Relaxed structures: Zn2Sn2AsSb3

In Zn2Sn2AsSb3, one Sn atom in 8 was replaced by Si, In or Pb. All runs used one cell of 32 atoms, in which the atoms and the lattice relaxed.

Zn2Sn2AsSb3 (C2), relaxed in HSE06:
{"group": "C2", "cell": {"a": 13.888, "b": 6.22, "c": 6.212, "beta": 116.35}, "sites": [["As", "2b", 0, 0.7802, 0.5], ["Sb", "2a", 0, 0.2436, 0], ["Sb", "4c", 0.2497, 0.2634, 0.7748], ["Sn", "4c", 0.122, 0.5248, 0.3822], ["Zn", "4c", 0.1191, 0, 0.8548]]}

Zn2Sn2AsSb3 (C2), relaxed in HISS:
{"group": "C2", "cell": {"a": 13.805, "b": 6.178, "c": 6.17, "beta": 116.35}, "sites": [["As", "2b", 0, 0.7801, 0.5], ["Sb", "2a", 0, 0.2446, 0], ["Sb", "4c", 0.2497, 0.2629, 0.774], ["Sn", "4c", 0.1219, 0.5249, 0.3827], ["Zn", "4c", 0.1192, 0, 0.8556]]}

Si substituting for Sn in Zn2Sn2AsSb3 (C2), 1 in 8, relaxed in r2SCAN:
32
Lattice="-2.7431 6.1824 5.5289 -2.7485 -6.1832 5.5271 13.7573 0.0061 -0.0193" pbc="T T T"
Zn 11.655 0.013 0.822
Si 7.492 0.161 2.102
As 5.67 1.644 2.716
As -1.362 -1.31 2.791
Sn 10.351 -2.877 3.385
Sn 3.561 0.146 3.368
Sn 10.357 3.208 3.384
Sb 8.102 -1.357 4.145
Sb 1.258 -4.572 4.299
Sb 1.375 1.651 4.3
Sb 8.182 4.725 4.296
Zn 6.169 -3.083 4.724
Zn 6.188 3.081 4.709
Zn -0.627 -0.001 4.763
Sb 10.933 -4.666 5.506
Sb 4.125 -1.605 5.514
Sb -2.712 1.468 5.531
Sb 4.204 4.68 5.659
Zn 8.966 -0.001 6.246
Zn 2.14 -3.158 6.338
Zn 2.139 3.142 6.336
Sb 6.977 1.633 6.747
Sb 0.075 4.728 6.71
Sb 6.798 -4.646 6.783
Sb 0.145 -1.499 6.798
Sn -2.117 -2.934 7.638
Sn 4.754 0.165 7.632
Sn -2.121 3.254 7.643
As 9.595 -1.354 8.218
As 2.752 1.771 8.291
Sn 0.768 0.16 8.986
Zn -3.54 0.002 10.209

Si substituting for Sn in Zn2Sn2AsSb3 (C2), 1 in 8, relaxed in PBEsol:
32
Lattice="-2.7237 6.1566 5.5037 -2.7258 -6.1571 5.5032 13.6703 0.0024 -0.01" pbc="T T T"
Zn 11.581 0.01 0.835
Si 7.447 0.153 2.097
As 5.634 1.643 2.711
As -1.349 -1.293 2.78
Sn 10.287 -2.871 3.382
Sn 3.533 0.142 3.361
Sn 10.29 3.191 3.382
Sb 8.046 -1.349 4.144
Sb 1.243 -4.549 4.294
Sb 1.36 1.653 4.295
Sb 8.122 4.71 4.298
Zn 6.138 -3.076 4.71
Zn -0.617 -0.005 4.74
Zn 6.143 3.064 4.685
Sb 10.867 -4.664 5.491
Sb 4.101 -1.614 5.494
Sb -2.689 1.448 5.506
Sb 4.183 4.648 5.635
Zn 8.914 -0.007 6.229
Zn 2.133 -3.156 6.321
Zn 2.132 3.128 6.316
Sb 6.946 1.63 6.709
Sb 0.087 4.714 6.666
Sb 6.765 -4.625 6.752
Sb 0.165 -1.49 6.756
Sn -2.093 -2.922 7.601
Sn 4.731 0.16 7.6
Sn -2.1 3.238 7.606
As 9.54 -1.342 8.187
As 2.742 1.776 8.26
Sn 0.766 0.158 8.95
Zn -3.516 -0.002 10.156

Si substituting for Sn in Zn2Sn2AsSb3 (C2), 1 in 8, relaxed in HSE06:
32
Lattice="-2.7405 6.1884 5.5356 -2.7471 -6.1923 5.5367 13.7855 0.0075 -0.0003" pbc="T T T"
Zn 11.68 0.014 0.839
Si 7.513 0.159 2.115
As 5.682 1.626 2.729
As -1.36 -1.336 2.794
Sn 10.375 -2.883 3.409
Sn 3.573 0.141 3.383
Sn 10.382 3.208 3.407
Sb 8.136 -1.355 4.149
Sb 1.276 -4.573 4.295
Sb 1.394 1.655 4.292
Sb 8.213 4.733 4.298
Zn 6.192 -3.087 4.743
Zn 6.206 3.088 4.727
Zn -0.621 0 4.772
Sb 10.962 -4.652 5.532
Sb 4.143 -1.59 5.532
Sb -2.712 1.486 5.537
Sb 4.218 4.704 5.676
Zn 8.991 0 6.275
Zn 2.151 -3.159 6.355
Zn 2.149 3.145 6.353
Sb 0.076 4.735 6.741
Sb 6.814 -4.649 6.825
Sb 0.144 -1.497 6.832
Sb 6.99 1.638 6.787
Sn -2.109 -2.944 7.65
Sn 4.776 0.159 7.652
Sn -2.113 3.251 7.652
As 9.627 -1.381 8.251
As 2.77 1.748 8.313
Sn 0.78 0.156 9.012
Zn -3.531 0.001 10.226

Si substituting for Sn in Zn2Sn2AsSb3 (C2), 1 in 8, relaxed in HISS:
32
Lattice="-2.7234 6.1472 5.4993 -2.7294 -6.1506 5.5001 13.7044 0.0067 0.0028" pbc="T T T"
Zn 11.613 0.013 0.831
Si 7.469 0.157 2.104
As 5.646 1.615 2.713
As -1.352 -1.33 2.774
Sn 10.318 -2.866 3.388
Sn 3.554 0.142 3.361
Sn 10.324 3.188 3.387
Sb 8.094 -1.35 4.123
Sb 1.274 -4.543 4.263
Sb 1.387 1.642 4.259
Sb 8.168 4.699 4.267
Zn 6.157 -3.066 4.717
Zn -0.618 0 4.742
Zn 6.17 3.068 4.701
Sb 10.901 -4.617 5.499
Sb 4.12 -1.574 5.497
Sb -2.695 1.482 5.501
Sb 4.191 4.675 5.637
Zn 8.939 0.001 6.235
Zn 2.138 -3.135 6.311
Zn 2.135 3.121 6.309
Sb 6.947 1.625 6.748
Sb 0.075 4.702 6.704
Sb 6.778 -4.618 6.786
Sb 0.139 -1.488 6.791
Sn -2.098 -2.923 7.601
Sn 4.748 0.158 7.605
Sn -2.101 3.229 7.604
As 9.573 -1.373 8.201
As 2.756 1.734 8.259
Sn 0.78 0.155 8.95
Zn -3.504 0.002 10.164

In substituting for Sn in Zn2Sn2AsSb3 (C2), 1 in 8, relaxed in r2SCAN:
32
Lattice="-2.758 6.1987 5.5459 -2.7368 -6.1721 5.5267 13.8984 -0.0237 0.0464" pbc="T T T"
Zn 11.845 0.003 0.832
In 7.564 0.15 2.14
As 12.513 -1.359 2.794
As 5.565 1.756 2.789
Sn 3.562 0.18 3.448
Sn 10.495 3.239 3.445
Sn 10.492 -2.957 3.47
Sb 1.366 -4.542 4.317
Sb 8.295 -1.451 4.343
Sb 1.301 1.623 4.327
Sb 8.261 4.707 4.357
Zn -0.736 0.008 4.711
Zn 6.211 3.083 4.743
Zn 6.283 -3.101 4.765
Sb -2.706 -4.707 5.524
Sb 4.212 -1.612 5.557
Sb 11.124 1.475 5.581
Sb 4.209 4.581 5.576
Zn 2.165 3.09 6.345
Zn 2.142 -3.076 6.381
Zn 9.083 -0.037 6.402
Sb 0.115 -1.433 6.746
Sb 7.083 -4.571 6.802
Sb 7.073 1.634 6.791
Sb 0.141 4.727 6.801
Sn -2.099 -2.923 7.648
Sn 4.849 0.159 7.683
Sn -2.11 3.263 7.658
As -4.1 -1.309 8.329
As 2.834 1.769 8.334
Sn 0.82 0.145 8.978
Zn -3.4 0.017 10.29

In substituting for Sn in Zn2Sn2AsSb3 (C2), 1 in 8, relaxed in PBEsol:
32
Lattice="-2.7406 6.1638 5.5164 -2.7174 -6.1354 5.4961 13.8173 -0.0258 0.0522" pbc="T T T"
Zn 11.778 0.002 0.835
In 7.526 0.146 2.132
As 12.439 -1.344 2.782
As 5.54 1.752 2.775
Sn 3.539 0.178 3.435
Sn 10.429 3.219 3.433
Sn 10.427 -2.942 3.459
Sb 1.356 -4.51 4.308
Sb 8.237 -1.437 4.334
Sb 1.286 1.616 4.318
Sb 8.205 4.682 4.353
Zn 6.248 -3.086 4.739
Zn -0.736 0.008 4.68
Zn 6.175 3.063 4.719
Sb -2.685 -4.692 5.492
Sb 4.191 -1.616 5.529
Sb 11.057 1.452 5.557
Sb 4.189 4.545 5.553
Zn 2.158 3.07 6.316
Zn 2.133 -3.056 6.353
Zn 9.032 -0.04 6.379
Sb 0.125 -1.419 6.696
Sb 7.043 1.628 6.745
Sb 7.048 -4.545 6.757
Sb 0.154 4.701 6.755
Sn -2.079 -2.905 7.605
Sn 4.828 0.157 7.643
Sn -2.093 3.244 7.615
As -4.072 -1.29 8.286
As 2.821 1.77 8.291
Sn 0.816 0.145 8.932
Zn -3.373 0.016 10.233

In substituting for Sn in Zn2Sn2AsSb3 (C2), 1 in 8, relaxed in HSE06:
32
Lattice="-2.771 6.2056 5.5793 -2.7452 -6.1787 5.5617 13.9003 -0.0287 0.0208" pbc="T T T"
Zn 11.848 -0.002 0.813
In 7.562 0.143 2.138
As 12.513 -1.386 2.786
As 5.558 1.736 2.794
Sn 10.487 3.23 3.443
Sn 10.486 -2.964 3.47
Sn 3.552 0.174 3.461
Sb 1.371 -4.545 4.318
Sb 8.301 -1.451 4.333
Sb 1.305 1.628 4.329
Sb 8.267 4.71 4.343
Zn -0.746 0.007 4.74
Zn 6.28 -3.109 4.782
Zn 6.197 3.085 4.756
Sb -2.714 -4.687 5.557
Sb 4.203 -1.595 5.578
Sb 11.114 1.493 5.59
Sb 4.197 4.606 5.591
Zn 2.13 -3.083 6.413
Zn 9.071 -0.041 6.421
Zn 2.153 3.095 6.375
Sb 7.066 -4.579 6.84
Sb 0.092 -1.433 6.801
Sb 7.049 1.637 6.832
Sb 0.114 4.734 6.855
Sn -2.112 -2.93 7.694
Sn 4.836 0.152 7.713
Sn -2.126 3.262 7.702
As -4.117 -1.333 8.381
As 2.819 1.749 8.37
Sn 0.802 0.141 9.022
Zn -3.421 0.016 10.352

Pb substituting for Sn in Zn2Sn2AsSb3 (C2), 1 in 8, relaxed in r2SCAN:
32
Lattice="-2.7663 6.2314 5.5698 -2.7639 -6.2296 5.569 13.8828 -0.0027 -0.0053" pbc="T T T"
Zn 11.849 -0.016 0.797
Pb 7.587 0.16 2.124
As 12.497 -1.36 2.772
As 5.499 1.81 2.795
Sn 10.491 -2.977 3.441
Sn 10.494 3.285 3.435
Sn 3.523 0.166 3.45
Sb 1.325 -4.584 4.331
Sb 1.284 1.635 4.333
Sb 8.253 4.751 4.324
Sb 8.279 -1.51 4.378
Zn 6.229 -3.12 4.748
Zn -0.738 -0.002 4.743
Zn 6.226 3.112 4.754
Sb 4.152 4.574 5.523
Sb -2.741 -4.742 5.572
Sb 4.177 -1.616 5.568
Sb 11.106 1.502 5.562
Zn 2.106 -3.098 6.374
Zn 9.067 -0.004 6.396
Zn 2.107 3.097 6.378
Sb 7.107 -4.556 6.78
Sb 0.079 -1.462 6.786
Sb 7.038 1.639 6.8
Sb 0.104 4.757 6.819
Sn -2.131 -2.957 7.699
Sn 4.813 0.156 7.695
Sn -2.128 3.271 7.697
As -4.131 -1.334 8.373
As 2.793 1.762 8.35
Sn 0.771 0.15 8.995
Zn -3.448 -0.002 10.342

Pb substituting for Sn in Zn2Sn2AsSb3 (C2), 1 in 8, relaxed in PBEsol:
32
Lattice="-2.7515 6.1955 5.5486 -2.7464 -6.1842 5.5385 13.8131 -0.0058 0.0004" pbc="T T T"
Zn 11.792 -0.018 0.799
Pb 7.561 0.159 2.117
As 12.434 -1.342 2.764
As 5.477 1.807 2.787
Sn 10.433 -2.959 3.431
Sn 3.502 0.17 3.439
Sn 10.437 3.263 3.424
Sb 1.316 -4.548 4.326
Sb 1.27 1.63 4.332
Sb 8.205 4.723 4.326
Sb 8.229 -1.503 4.383
Zn 6.184 -3.097 4.716
Zn -0.739 -0.001 4.716
Zn 6.194 3.091 4.733
Sb -2.72 -4.722 5.543
Sb 4.156 -1.614 5.545
Sb 11.051 1.479 5.541
Sb 4.137 4.533 5.505
Zn 2.1 -3.074 6.352
Zn 9.025 -0.005 6.377
Zn 2.102 3.083 6.354
Sb 7.091 -4.51 6.727
Sb 0.09 -1.442 6.742
Sb 7.016 1.636 6.761
Sb 0.115 4.735 6.782
Sn -2.114 -2.932 7.659
Sn 4.795 0.16 7.661
Sn -2.113 3.254 7.661
As -4.105 -1.307 8.337
As 2.779 1.765 8.313
Sn 0.766 0.154 8.959
Zn -3.426 0.005 10.291

Pb substituting for Sn in Zn2Sn2AsSb3 (C2), 1 in 8, relaxed in HSE06:
32
Lattice="-2.7706 6.2181 5.567 -2.7701 -6.2181 5.5672 13.9191 -0.0005 -0.0003" pbc="T T T"
Zn 11.881 -0.003 0.798
Pb 7.613 0.155 2.126
As 12.529 -1.379 2.778
As 5.525 1.777 2.792
Sn 10.516 -2.97 3.446
Sn 3.535 0.165 3.449
Sn 10.519 3.279 3.438
Sb 1.342 -4.58 4.312
Sb 1.305 1.628 4.316
Sb 8.289 4.742 4.312
Sb 8.309 -1.509 4.365
Zn -0.736 0.004 4.747
Zn 6.239 -3.104 4.752
Zn 6.246 3.115 4.76
Sb 4.163 4.585 5.522
Sb -2.745 -4.714 5.572
Sb 4.187 -1.594 5.568
Sb 11.138 1.518 5.563
Zn 2.115 -3.088 6.368
Zn 9.092 0.008 6.394
Zn 2.112 3.098 6.373
Sb 7.11 -4.551 6.798
Sb 0.073 -1.466 6.805
Sb 7.046 1.634 6.819
Sb 0.093 4.742 6.835
Sn -2.131 -2.952 7.699
Sn 4.831 0.154 7.696
Sn -2.131 3.263 7.694
As 2.806 1.734 8.347
As -4.141 -1.358 8.367
Sn 0.778 0.152 8.99
Zn -3.452 0.002 10.342

Pb substituting for Sn in Zn2Sn2AsSb3 (C2), 1 in 8, relaxed in HISS:
32
Lattice="-2.7499 6.1865 5.5395 -2.7488 -6.1853 5.5386 13.8354 -0.0012 0.0105" pbc="T T T"
Zn 11.805 -0.005 0.806
Pb 7.564 0.15 2.121
As 12.457 -1.373 2.775
As 5.496 1.762 2.783
Sn 10.459 -2.956 3.438
Sn 3.518 0.162 3.437
Sn 10.46 3.26 3.434
Sb 1.338 -4.552 4.287
Sb 8.266 -1.496 4.341
Sb 1.304 1.626 4.291
Sb 8.244 4.722 4.294
Zn 6.211 -3.092 4.736
Zn -0.722 0 4.725
Zn 6.215 3.094 4.741
Sb -2.726 -4.686 5.542
Sb 4.167 -1.582 5.545
Sb 11.078 1.513 5.547
Sb 4.145 4.568 5.502
Zn 2.107 -3.077 6.342
Zn 2.105 3.083 6.347
Zn 9.04 0.005 6.37
Sb 7.065 -4.525 6.782
Sb 0.077 -1.455 6.779
Sb 7.007 1.63 6.799
Sb 0.095 4.722 6.807
Sn -2.116 -2.938 7.658
Sn 4.805 0.152 7.662
Sn -2.114 3.245 7.656
As -4.111 -1.352 8.323
As 2.795 1.725 8.311
Sn 0.782 0.151 8.951
Zn -3.425 0.001 10.288
